Computed properties of Co2Al2Cu3 (I4mm)

Co2Al2Cu3 was built from Co2Pt2Cu3 (I4mm; itself made from Cu by substitution) by replacing Pt by Al.

How was it computed?
r2SCAN: meta-GGA DFT (our DFT code), gave the structure
HSE06: hybrid DFT (our DFT code), at the r2SCAN geometry

Computing times, on virtual CPUs of a shared AMD EPYC server
Method | k-points | One run
r2SCAN (our DFT code) | 13×13×13 | 3.2 min on 2 CPUs
r2SCAN (VASP) | 13×13×13 | not given
HSE06 (our DFT code) | 11×11×11 | 90 s on 16 CPUs
PBEsol+DMFT (w2dynamics) | 12×12×12 | not given
One run is the wall time to compute the 7-atom cell from scratch, at fixed geometry with those k-points, plus any analysis of its bands, orbitals and charges, which differs between methods. DMFT's k-points and times are for primitive cells, which can have fewer atoms, and one run covers its bands and all the iterations of its loop.

The cell's proportions changed by 35% as it relaxed. A machine-learned potential finds that this structure, once disturbed, distorts and gains at least 7 meV per atom. r2SCAN tends to overstate a metal's moments. HSE06 tends to make a metal's bands too wide and its moments too large, so a GGA is often nearer to measurement. The density of states is a broadened average over interpolated bands, and can be 20% or more from the value at the Fermi level itself. Bulk Co2Al2Cu3 was computed with parallel spins. At its relaxed geometry under PBEsol, the lower of two antiparallel starts ends within 15 meV per magnetic atom, so the true order is left open. That test may not hold for r2SCAN, which finds much larger moments.

Where are the atoms?
data_Co2Al2Cu3
_symmetry_space_group_name_H-M 'I4mm'
_symmetry_Int_Tables_number 107
_cell_length_a 2.861
_cell_length_b 2.861
_cell_length_c 20.208
_cell_angle_alpha 90
_cell_angle_beta 90
_cell_angle_gamma 90
loop_
_atom_site_label
_atom_site_fract_x
_atom_site_fract_y
_atom_site_fract_z
Co1 0 0 0.1445
Co2 0 0 0.4278
Cu1 0 0 0.5715
Cu2 0 0 0.7145
Cu3 0 0 0.2855
Al1 0 0 0.9964
Al2 0 0 0.8598

What is known of its stability?
At 0 K, the machine-learned potential PET-OMat-S finds it unstable, with imaginary vibration in a supercell of 28 atoms (down to 43i cm⁻¹).

What does the calculation predict?
Property | r2SCAN | HSE06
Formation energy (eV/atom) | −0.173 | n/a
Spin moment per atom (μB) | 0.33 | 0.40
Volume per atom (Å³) | 11.82 | n/a
Density of states at E_F (states/eV per atom) | 0.41 | 0.24

It has no band gap in r2SCAN. It has none in HSE06 either. SOGGA in the program VASP disagrees on the density of states at E_F, giving 0.70 states/eV per atom. PBEsol in our DFT code disagrees on the density of states at E_F, giving 0.70 states/eV per atom. The force field EAM has no result, as it relaxes the crystal to another structure. Dynamical mean-field theory (PBEsol+DMFT in w2dynamics; U = 7.3 eV and J = 0.88 eV on Co d) describes the paramagnet at 600 K. Such results depend on U and J. The paramagnet is a metal whose quasiparticles are damped, so its mass enhancement is rough. It has a mass enhancement of 2.9 and unscreened d moments of up to 1.1 μB.